Sr6Al2O (Fm-3m)

Sr6Al2O was modelled from Sr6In2O (Fm-3m) by replacing In by Al.

r2SCAN: meta-GGA DFT (our DFT code), gave the structure
HSE06: hybrid DFT (our DFT code), relaxed for itself
PBEsol: plane-wave DFT (our DFT code), relaxed for itself
MACE-MPA-0: machine-learned potential, relaxed for itself

Computing times, on virtual CPUs of a shared AMD EPYC server
Method | k-points | One run
r2SCAN (our DFT code) | 5×5×5 | 19 s on 1 CPU
r2SCAN (VASP) | 5×5×5 | not given
PBEsol (our DFT code) | 5×5×5 | 14 s on 1 CPU
r2SCAN+rVV10 (our DFT code) | 5×5×5 | 13 s on 1 CPU
TM (VASP) | 5×5×5 | not given
HSE06 (our DFT code) | 5×5×5 | 40 s on 4 CPUs
MACE-MPA-0 | n/a | under 1 s on 1 CPU
One run is the wall time to compute the 9-atom cell from scratch, at fixed geometry with those k-points, plus any analysis of its bands, orbitals and charges, which differs between methods.

A machine-learned potential finds that this structure, once disturbed, distorts and gains at least 24 meV per atom. HSE06 tends to make a metal's bands too wide and its moments too large, so a GGA is often nearer to measurement. The density of states is a broadened average over interpolated bands, and can be 20% or more from the value at the Fermi level itself. The k-mesh alone can make changes of about 3% in the density of states, so its trend here is hardly resolved.

The crystal is cubic (Fm-3m). Its primitive cell in POSCAR format:
Sr6Al2O
1.0
6.1193 -4.327 0
6.1193 2.1635 -3.7473
6.1193 2.1635 3.7473
O Sr Al
1 6 2
Direct
0 0 0
0.7585 0.2415 0.2415
0.2415 0.7585 0.7585
0.2415 0.7585 0.2415
0.7585 0.2415 0.7585
0.2415 0.2415 0.7585
0.7585 0.7585 0.2415
0.25 0.25 0.25
0.75 0.75 0.75

At 0 K, PBEsol finds it unstable, with imaginary vibration at the zone centre (down to 42i cm⁻¹).

Property | r2SCAN | HSE06 | PBEsol | MACE-MPA-0
Formation energy (eV/atom) | −0.681 | −0.598 | −0.621 | −0.636
Volume per atom (Å³) | 33.07 | 33.30 | 31.81 | 32.54
Bulk modulus (GPa) | n/a | n/a | 29 | 25
Density of states at E_F (states/eV per atom) | 1.16 | 1.03 | 1.25 | n/a
Shear modulus (GPa) | n/a | n/a | 11 | 18
Highest phonon at Γ (cm⁻¹) | n/a | 264 | 266 | 217

It has no band gap in r2SCAN, and the states at the Fermi level are mainly Al p and Sr d. It has none in HSE06 either.